K2NiBr4 (I4/mmm)

This crystal was modelled from K2NiF4 (I4/mmm) by replacing F by Br.

r2SCAN: meta-GGA DFT (our DFT code), gave the structure
HSE06: hybrid DFT (our DFT code), at the r2SCAN geometry
PBEsol: plane-wave DFT (VASP), relaxed for itself
LDA: plane-wave DFT (our DFT code), relaxed for itself

Computing times, on virtual CPUs of a shared Intel Xeon server
Method | k-points | One run
r2SCAN (our DFT code) | 8×8×8 | 2.3 min on 8 CPUs
r2SCAN (VASP) | 8×8×8 | not given
PBEsol (VASP) | 8×8×8 | not given
LDA (our DFT code) | 8×8×8 | 1.8 min on 2 CPUs
MS0 (VASP) | 8×8×8 | not given
r2SCAN (our DFT code, second run) | 8×8×8 | 3.3 min on 4 CPUs
HSE06 (our DFT code) | 8×8×8 | 36 min on 16 CPUs
PBEsol+DMFT (w2dynamics) | 8×8×8 | not given
One run is the wall time to compute the 7-atom cell from scratch, at fixed geometry with those k-points, plus any analysis of its bands, orbitals and charges, which differs between methods. DMFT's k-points and times are for primitive cells, which can have fewer atoms, and one run covers its bands and all the iterations of its loop.

The formation energy's elemental references include the Br2 molecule. The density of states is a broadened average over interpolated bands, and can be 20% or more from the value at the Fermi level itself. The spins were started parallel, and another order may lie lower.

Property | Method and value
Band gap (eV) | r2SCAN gives 0.63, HSE06 gives 2.32, PBEsol gives 0.00, LDA gives 0.00
Formation energy (eV/atom) | r2SCAN gives −1.479
Spin moment per atom (μB) | r2SCAN gives 0.29, HSE06 gives 0.29, PBEsol gives 0.07, LDA gives 0.06
Volume per atom (Å³) | r2SCAN gives 30.59
Density of states at E_F (states/eV per atom) | PBEsol gives 0.27, LDA gives 0.25

In r2SCAN the valence edge is mainly Br p and Ni d; the conduction edge is mainly Ni d. Dynamical mean-field theory (PBEsol+DMFT in w2dynamics; U = 8.9 eV and J = 0.93 eV on Ni d; a static U of 3 eV on Br p) describes the paramagnet at 600 K. Such results depend on U and J, and a gap is typically 0.6 eV off. The paramagnet is an insulator, whose states are 46% Ni d just below the gap and 79% just above. It has a gap of about 3.6 eV and unscreened d moments of up to 1.9 μB.

Tetragonal, I4/mmm (No. 139), with a = 5.145 Å, c = 16.175 Å
Br 4c (0, 1/2, 0), 4e (0, 0, 0.1581)
K 4e (0, 0, 0.3610)
Ni 2a (0, 0, 0)